Hf3ZrCAs3 (Amm2)

This crystal was modelled from Hf4CN3 (Cmmm; itself made from HfN by substitution) by replacing 25% of the Hf by Zr in an ordered pattern, then replacing N by As.

How was it computed?
The geometry is from PBE (420 eV cutoff) under symmetry constraints. Values from the machine-learned potential PET-OMAD-S follow a separate relaxation.

Computing times, on virtual CPUs of a shared Intel Xeon (Granite Rapids) server
Method | k-points | One run
PBE | 7×7×11 | 4.4 min on 2 CPUs
r2SCAN | 7×7×11 | 6.7 min on 1 CPU
PET-OMAD-S | n/a | under 1 s on 1 CPU
One run is the wall time to compute the 8-atom cell from scratch, at fixed geometry with those k-points, plus any analysis of its bands, orbitals and charges, which differs between methods.

The density of states is a broadened average over interpolated bands, and can be 20% or more from the value at the Fermi level itself. The formation energy's elemental references include diamond-cubic C.

Where are the atoms?
{"space_group": "Amm2 (No. 38)", "abc_angstrom": [3.631, 7.585, 10.605], "angles": [90, 90, 90], "sites": [["C", "2a", 0, 0, 0.9979], ["As", "2a", 0, 0, 0.502], ["As", "4e", 0.5, 0.2521, 0.2494], ["Zr", "2a", 0, 0, 0.2206], ["Hf", "4e", 0.5, 0.2889, 0.4997], ["Hf", "2a", 0, 0, 0.7814]]}

What does the calculation predict?
Method | Formation energy (eV/atom) | Volume per atom (Å³) | Bulk modulus (GPa) | Density of states at E_F (states/eV per atom)
PBE | −0.905 | 18.25 | n/a | 0.38
PET-OMAD-S | −0.969 | 17.62 | 138 | n/a

It has no band gap in PBE, and the states at the Fermi level are mainly Hf d and Zr d.

What is known of its stability?
At 0 K, PET-OMAD-S finds no imaginary vibration in a supercell of 64 atoms.